Relaxed structures: Na2CdSnO4

In Na2CdSnO4 at 3 GPa, every Sn atom was replaced by Ge, Hf or Pb. Each began in the structure of Na2CdSnO4, and the atoms and the lattice relaxed at 3 GPa within its symmetry.

Na2CdSnO4 (I-4m2), at 3 GPa, relaxed in PBEsol:
{"group": "I-4m2", "cell": {"a": 4.464, "c": 9.625}, "sites": [["Cd", "2b", 0, 0, 0.5], ["Na", "2a", 0, 0, 0], ["Na", "2c", 0, 0.5, 0.25], ["O", "4e", 0, 0, 0.2576], ["O", "4f", 0, 0.5, 0.5434], ["Sn", "2d", 0, 0.5, 0.75]]}

Na2CdGeO4 (I-4m2), at 3 GPa, relaxed in PBEsol:
{"group": "I-4m2", "cell": {"a": 4.381, "c": 9.346}, "sites": [["Cd", "2b", 0, 0, 0.5], ["Ge", "2d", 0, 0.5, 0.75], ["Na", "2a", 0, 0, 0], ["Na", "2c", 0, 0.5, 0.25], ["O", "4e", 0, 0, 0.2573], ["O", "4f", 0, 0.5, 0.5596]]}

Na2CdHfO4 (I-4m2), at 3 GPa, relaxed in PBEsol:
{"group": "I-4m2", "cell": {"a": 4.385, "c": 9.98}, "sites": [["Cd", "2b", 0, 0, 0.5], ["Hf", "2d", 0, 0.5, 0.75], ["Na", "2a", 0, 0, 0], ["Na", "2c", 0, 0.5, 0.25], ["O", "4e", 0, 0, 0.2535], ["O", "4f", 0, 0.5, 0.5459]]}

Na2CdPbO4 (I-4m2), at 3 GPa, relaxed in PBEsol:
{"group": "I-4m2", "cell": {"a": 4.61, "c": 9.46}, "sites": [["Cd", "2b", 0, 0, 0.5], ["Na", "2a", 0, 0, 0], ["Na", "2c", 0, 0.5, 0.25], ["O", "4e", 0, 0, 0.2593], ["O", "4f", 0, 0.5, 0.5295], ["Pb", "2d", 0, 0.5, 0.75]]}
